Relaxed structures: RuRh5

In RuRh5, a fraction x of the Ru atoms was replaced by Fe. Every composition used one cell of 12 atoms with 2 of these sites, and the atoms and the lattice relaxed.

RuRh5 (P2/m), relaxed in r2SCAN (our DFT code):
{"group": "P2/m", "cell": {"a": 3.795, "b": 3.8, "c": 5.997, "beta": 108.44}, "sites": [["Rh", "1e", 0.5, 0.5, 0], ["Rh", "2m", 0.3374, 0, 0.6743], ["Rh", "2n", 0.1659, 0.5, 0.3321], ["Ru", "1a", 0, 0, 0]]}

RuRh5 (P2/m), relaxed in PBEsol (our DFT code):
{"group": "P2/m", "cell": {"a": 3.776, "b": 3.781, "c": 5.967, "beta": 108.44}, "sites": [["Rh", "1e", 0.5, 0.5, 0], ["Rh", "2m", 0.337, 0, 0.6736], ["Rh", "2n", 0.1659, 0.5, 0.3321], ["Ru", "1a", 0, 0, 0]]}

RuRh5 (P2/m), relaxed in vdW-DF2 (VASP):
{"group": "P2/m", "cell": {"a": 3.934, "b": 3.939, "c": 6.218, "beta": 108.41}, "sites": [["Rh", "1e", 0.5, 0.5, 0], ["Rh", "2m", 0.3373, 0, 0.6748], ["Rh", "2n", 0.166, 0.5, 0.3318], ["Ru", "1a", 0, 0, 0]]}

RuRh5 (P2/m), relaxed in HSE06 (our DFT code):
{"group": "P2/m", "cell": {"a": 3.771, "b": 3.775, "c": 5.965, "beta": 108.42}, "sites": [["Rh", "1e", 0.5, 0.5, 0], ["Rh", "2m", 0.3379, 0, 0.6759], ["Rh", "2n", 0.166, 0.5, 0.3321], ["Ru", "1a", 0, 0, 0]]}

FeRuRh10 (C2/m), spin-polarized, not the ground state, relaxed in PBEsol (our DFT code):
{"group": "C2/m", "cell": {"a": 7.539, "b": 7.554, "c": 5.934, "beta": 108.49}, "sites": [["Fe", "2a", 0, 0, 0], ["Rh", "4e", 0.25, 0.25, 0], ["Rh", "4i", 0.1672, 0, 0.6731], ["Rh", "4i", 0.1691, 0.5, 0.6727], ["Rh", "8j", 0.0826, 0.25, 0.3303], ["Ru", "2b", 0, 0.5, 0]]}

FeRuRh10 (C2/m), spin-polarized, not the ground state, relaxed in vdW-DF2 (VASP):
{"group": "C2/m", "cell": {"a": 7.858, "b": 7.88, "c": 6.182, "beta": 108.48}, "sites": [["Fe", "2a", 0, 0, 0], ["Rh", "4e", 0.25, 0.25, 0], ["Rh", "4i", 0.1673, 0, 0.674], ["Rh", "4i", 0.1702, 0.5, 0.675], ["Rh", "8j", 0.0824, 0.2501, 0.3297], ["Ru", "2b", 0, 0.5, 0]]}

FeRuRh10 (C2/m), spin-polarized, not the ground state, relaxed in HSE06 (our DFT code) (doubtful):
{"group": "C2/m", "cell": {"a": 7.571, "b": 7.589, "c": 5.948, "beta": 108.54}, "sites": [["Fe", "2a", 0, 0, 0], ["Rh", "4e", 0.25, 0.25, 0], ["Rh", "4i", 0.167, 0, 0.6677], ["Rh", "4i", 0.1698, 0.5, 0.6761], ["Rh", "8j", 0.0829, 0.2505, 0.3316], ["Ru", "2b", 0, 0.5, 0]]}

FeRh5 (P2/m), spin-polarized, relaxed in r2SCAN (our DFT code):
{"group": "P2/m", "cell": {"a": 3.798, "b": 3.786, "c": 5.965, "beta": 108.55}, "sites": [["Fe", "1a", 0, 0, 0], ["Rh", "1e", 0.5, 0.5, 0], ["Rh", "2m", 0.3342, 0, 0.6685], ["Rh", "2n", 0.1643, 0.5, 0.329]]}

FeRh5 (started in P2/m), spin-polarized, relaxed in PBEsol (our DFT code):
{"group": "Cmmm", "cell": {"a": 3.767, "b": 11.192, "c": 3.76}, "sites": [["Fe", "2a", 0, 0, 0], ["Rh", "2c", 0, 0.5, 0.5], ["Rh", "4i", 0, 0.3353, 0], ["Rh", "4j", 0, 0.1639, 0.5]]}
